Relaxed structures: Sc2MnTeO8

In Sc2MnTeO8, the spins of the Mn atoms were started parallel, alternating in sign from one plane of Mn to the next, or absent. Indices refer to the conventional cell of the ordered crystal (Cmmm). The atoms, the lattice and the sizes of the moments relaxed in each state.

Sc2MnTeO8 (Cmmm), spins ferromagnetic, relaxed in r2SCAN (VASP):
{"group": "Cmmm", "cell": {"a": 6.504, "b": 6.802, "c": 6.112}, "sites": [["Mn", "2a", 0, 0, 0], ["O", "4g", 0.214, 0.5, 0], ["O", "4h", 0.2089, 0.5, 0.5], ["O", "8n", 0, 0.1815, 0.2529], ["Sc", "4l", 0, 0.5, 0.241], ["Te", "2d", 0, 0, 0.5]]}

Sc2MnTeO8 (Cmmm), spins ferromagnetic, relaxed in PBEsol (VASP):
{"group": "Cmmm", "cell": {"a": 6.494, "b": 6.784, "c": 6.106}, "sites": [["Mn", "2a", 0, 0, 0], ["O", "4g", 0.214, 0.5, 0], ["O", "4h", 0.206, 0.5, 0.5], ["O", "8n", 0, 0.1823, 0.2497], ["Sc", "4l", 0, 0.5, 0.2399], ["Te", "2d", 0, 0, 0.5]]}

Sc2MnTeO8 (Cmmm), spins ferromagnetic, relaxed in r2SCAN+rVV10 (VASP):
{"group": "Cmmm", "cell": {"a": 6.492, "b": 6.774, "c": 6.104}, "sites": [["Mn", "2a", 0, 0, 0], ["O", "4g", 0.214, 0.5, 0], ["O", "4h", 0.2087, 0.5, 0.5], ["O", "8n", 0, 0.182, 0.2528], ["Sc", "4l", 0, 0.5, 0.241], ["Te", "2d", 0, 0, 0.5]]}

Sc2MnTeO8 (Cmmm), spins alternating (001) planes, relaxed in r2SCAN (VASP):
{"group": "Cmmm", "cell": {"a": 6.504, "b": 6.803, "c": 6.111}, "sites": [["Mn", "2a", 0, 0, 0], ["O", "4g", 0.214, 0.5, 0], ["O", "4h", 0.2089, 0.5, 0.5], ["O", "8n", 0, 0.1815, 0.2529], ["Sc", "4l", 0, 0.5, 0.241], ["Te", "2d", 0, 0, 0.5]]}

Sc2MnTeO8 (Cmmm), spins alternating (001) planes, relaxed in PBEsol (VASP):
{"group": "Cmmm", "cell": {"a": 6.495, "b": 6.784, "c": 6.104}, "sites": [["Mn", "2a", 0, 0, 0], ["O", "4g", 0.214, 0.5, 0], ["O", "4h", 0.206, 0.5, 0.5], ["O", "8n", 0, 0.1823, 0.2497], ["Sc", "4l", 0, 0.5, 0.24], ["Te", "2d", 0, 0, 0.5]]}

Sc2MnTeO8 (Cmmm), spins alternating (010) planes, relaxed in r2SCAN (VASP):
{"group": "Cmmm", "cell": {"a": 6.505, "b": 6.803, "c": 6.111}, "sites": [["Mn", "2a", 0, 0, 0], ["O", "4g", 0.2141, 0.5, 0], ["O", "4h", 0.2089, 0.5, 0.5], ["O", "8n", 0, 0.1815, 0.2529], ["Sc", "4l", 0, 0.5, 0.2409], ["Te", "2d", 0, 0, 0.5]]}

Sc2MnTeO8 (Cmmm), spins alternating (010) planes, relaxed in PBEsol (VASP):
{"group": "Cmmm", "cell": {"a": 6.494, "b": 6.782, "c": 6.106}, "sites": [["Mn", "2a", 0, 0, 0], ["O", "4g", 0.2141, 0.5, 0], ["O", "4h", 0.206, 0.5, 0.5], ["O", "8n", 0, 0.1823, 0.2497], ["Sc", "4l", 0, 0.5, 0.2399], ["Te", "2d", 0, 0, 0.5]]}

Sc2MnTeO8 (started in Cmmm), spins alternating (110) planes, relaxed in r2SCAN (VASP):
{"group": "P2/m", "cell": {"a": 4.705, "b": 6.112, "c": 4.706, "beta": 92.57}, "sites": [["Mn", "1a", 0, 0, 0], ["O", "2m", 0.2859, 0, 0.286], ["O", "2n", 0.291, 0.5, 0.2913], ["O", "4o", 0.1816, 0.2529, 0.8187], ["Sc", "2l", 0.5, 0.241, 0.5], ["Te", "1b", 0, 0.5, 0]]}

Sc2MnTeO8 (started in Cmmm), spins alternating (110) planes, relaxed in PBEsol (VASP):
{"group": "P2/m", "cell": {"a": 4.694, "b": 6.107, "c": 4.695, "beta": 92.49}, "sites": [["Mn", "1a", 0, 0, 0], ["O", "2m", 0.286, 0, 0.2859], ["O", "2n", 0.294, 0.5, 0.2941], ["O", "4o", 0.1824, 0.2497, 0.8178], ["Sc", "2l", 0.5, 0.24, 0.5], ["Te", "1b", 0, 0.5, 0]]}

Sc2MnTeO8 (Cmmm), no spin, relaxed in r2SCAN (VASP):
{"group": "Cmmm", "cell": {"a": 6.484, "b": 6.723, "c": 6.146}, "sites": [["Mn", "2a", 0, 0, 0], ["O", "4g", 0.2243, 0.5, 0], ["O", "4h", 0.2057, 0.5, 0.5], ["O", "8n", 0, 0.1834, 0.2538], ["Sc", "4l", 0, 0.5, 0.245], ["Te", "2d", 0, 0, 0.5]]}

Sc2MnTeO8 (Cmmm), no spin, relaxed in PBEsol (VASP):
{"group": "Cmmm", "cell": {"a": 6.494, "b": 6.714, "c": 6.122}, "sites": [["Mn", "2a", 0, 0, 0], ["O", "4g", 0.2235, 0.5, 0], ["O", "4h", 0.2019, 0.5, 0.5], ["O", "8n", 0, 0.1836, 0.2456], ["Sc", "4l", 0, 0.5, 0.243], ["Te", "2d", 0, 0, 0.5]]}

Sc2MnTeO8 (Cmmm), no spin, relaxed in r2SCAN+rVV10 (VASP):
{"group": "Cmmm", "cell": {"a": 6.473, "b": 6.699, "c": 6.138}, "sites": [["Mn", "2a", 0, 0, 0], ["O", "4g", 0.2238, 0.5, 0], ["O", "4h", 0.2057, 0.5, 0.5], ["O", "8n", 0, 0.1839, 0.2538], ["Sc", "4l", 0, 0.5, 0.2448], ["Te", "2d", 0, 0, 0.5]]}
